Ag5Cu2In5 (P3m1)

The starting structure is that of Ag (P6_3/mmc), with 1/6 of the Ag replaced by Cu and 5/12 of the Ag replaced by In in one ordered arrangement.

How was it computed?
Quantum ESPRESSO relaxed the cell in rev-vdW-DF2, with GBRV 1.5 ultrasoft PBE pseudopotentials, cutoffs of 60 Ry for the orbitals and 480 Ry for the density, and Gaussian smearing of 0.1 eV.

Computing times, on virtual CPUs of a shared server
Method | k-points | One run
rev-vdW-DF2 (Quantum ESPRESSO) | 11×11×1 | 6.9 min on 8 CPUs
r2SCAN (VASP) | 11×11×1 | not given
One run is the wall time to compute the 12-atom cell from scratch, at fixed geometry with those k-points, plus any analysis of its bands, orbitals and charges, which differs between methods.

A machine-learned potential finds that this structure, once disturbed, distorts and gains at least 38 meV per atom. The density of states is a broadened average over interpolated bands, and can be 20% or more from the value at the Fermi level itself.

Where are the atoms?
The crystal is trigonal, P3m1 (No. 156), with a = 3.073 Å, c = 28.602 Å. Its sites are Cu 1b (1/3, 2/3, 0.7915), 1b (1/3, 2/3, 0.9362); Ag 1a (0, 0, 0.0062), 1a (0, 0, 0.3949), 1a (0, 0, 0.5636), 1b (1/3, 2/3, 0.6426), 1a (0, 0, 0.7219); In 1b (1/3, 2/3, 0.0923), 1a (0, 0, 0.1993), 1b (1/3, 2/3, 0.3078), 1b (1/3, 2/3, 0.4799), 1a (0, 0, 0.8638).

What is known of its stability?
In rev-vdW-DF2 it is unstable against its elements.

What does the calculation predict?
Formation energy (eV/atom): rev-vdW-DF2 gives 0.113
Volume per atom (Å³): rev-vdW-DF2 gives 19.49
Density of states within 0.4 eV of E_F (states/eV per atom): rev-vdW-DF2 gives 0.35

It has no band gap in rev-vdW-DF2.